Relaxed structures: PdCu3

One point defect at a time was put into strained PdCu3: Cu vacancy (site 1 of 2); Pd-on-Cu antisite (site 2 of 2); Pd vacancy. The perfect cell has 32 atoms. Its lattice was held, and the atoms relaxed.

A neutral Cu vacancy (site 1 of 2) in PdCu3 (P4/mmm), under -2% of biaxial strain in the (001) plane, 32-atom cell, relaxed in PBEsol (VASP):
{"group": "Fmmm", "cell": {"a": 7.512, "b": 14.332, "c": 14.332}, "sites": [["Cu", "4a", 0, 0, 0], ["Cu", "8c", 0, 0.25, 0.25], ["Cu", "8h", 0, 0.249, 0.5], ["Cu", "8i", 0, 0, 0.249], ["Cu", "16k", 0.25, 0.1233, 0.25], ["Cu", "16m", 0, 0.1242, 0.3762], ["Cu", "16m", 0, 0.1244, 0.1244], ["Cu", "16o", 0.2496, 0.1262, 0], ["Pd", "16j", 0.25, 0.25, 0.1259], ["Pd", "16n", 0.2454, 0, 0.3779]]}

A neutral Pd-on-Cu antisite (site 2 of 2) in PdCu3 (P4/mmm), under -2% of biaxial strain in the (001) plane, 32-atom cell, relaxed in PBEsol (VASP):
{"group": "I4/mmm", "cell": {"a": 10.134, "c": 7.512}, "sites": [["Cu", "2b", 0, 0, 0.5], ["Cu", "4c", 0, 0.5, 0], ["Cu", "8h", 0.25, 0.25, 0], ["Cu", "16k", 0.1248, 0.3752, 0.25], ["Cu", "16m", 0.1263, 0.1263, 0.2503], ["Pd", "2a", 0, 0, 0], ["Pd", "8i", 0, 0.2562, 0], ["Pd", "8j", 0, 0.2501, 0.5]]}

A neutral Pd vacancy in PdCu3 (P4/mmm), under -2% of biaxial strain in the (001) plane, 32-atom cell, relaxed in PBEsol (VASP):
{"group": "I4/mmm", "cell": {"a": 10.134, "c": 7.512}, "sites": [["Cu", "8i", 0, 0.2414, 0], ["Cu", "8j", 0, 0.2493, 0.5], ["Cu", "16k", 0.1254, 0.3746, 0.25], ["Cu", "16m", 0.1231, 0.1231, 0.2462], ["Pd", "2b", 0, 0, 0.5], ["Pd", "4c", 0, 0.5, 0], ["Pd", "8h", 0.2499, 0.2499, 0]]}
